Relaxed structures: Pd2Ni3

Films of Pd2Ni3 with (100) faces were cut to different thicknesses. Each has the bulk's composition, and bare surfaces. Indices refer to the conventional cell of the ordered crystal (C2/m). On the cubic axes of the simpler crystal in which Ni and Pd aren't told apart, (100) is of the type {211}. The in-plane lattice was held at the bulk's, and all atoms relaxed.

Pd2Ni3 (C2/m), spin-polarized, relaxed in PBEsol (VASP):
{"group": "C2/m", "cell": {"a": 8.614, "b": 2.625, "c": 6.34, "beta": 121.78}, "sites": [["Ni", "2b", 0, 0.5, 0], ["Ni", "4i", 0.1058, 0, 0.3912], ["Pd", "4i", 0.191, 0.5, 0.7846]]}

The (100) surface of Pd2Ni3 (C2/m), 3.7 Å film, spin-polarized, relaxed in PBEsol (VASP):
5
Lattice="6.3396 0 0 0 2.625 0 0 0 15.7978" pbc="T T F"
Pd 0.011 0 6.516
Ni 4.23 1.312 7.207
Ni 2.268 0 7.899
Ni 0.305 1.312 8.591
Pd 4.524 0 9.281

The (100) surface of Pd2Ni3 (C2/m), 7.3 Å film, spin-polarized, relaxed in PBEsol (VASP):
10
Lattice="6.3396 0 0 0 2.625 0 0 0 19.4597" pbc="T T F"
Pd 6.328 0 6.564
Ni 4.226 1.312 7.202
Ni 2.256 0 7.863
Ni 0.266 1.312 8.684
Pd 4.498 0 9.327
Pd 2.305 1.312 10.133
Ni 0.197 0 10.776
Ni 4.547 1.312 11.597
Ni 2.577 0 12.258
Pd 0.475 1.312 12.896

The (100) surface of Pd2Ni3 (C2/m), 11.0 Å film, spin-polarized, relaxed in PBEsol (VASP):
15
Lattice="6.3396 0 0 0 2.625 0 0 0 23.1215" pbc="T T F"
Pd 0 0 6.571
Ni 4.23 1.312 7.185
Ni 2.269 0 7.859
Ni 0.287 1.312 8.689
Pd 4.511 0 9.312
Pd 2.316 1.312 10.146
Ni 0.218 0 10.797
Ni 4.535 1.312 11.561
Ni 2.514 0 12.325
Pd 0.415 1.312 12.976
Pd 4.56 0 13.809
Ni 2.444 1.312 14.432
Ni 0.462 0 15.262
Ni 4.841 1.312 15.937
Pd 2.732 0 16.551
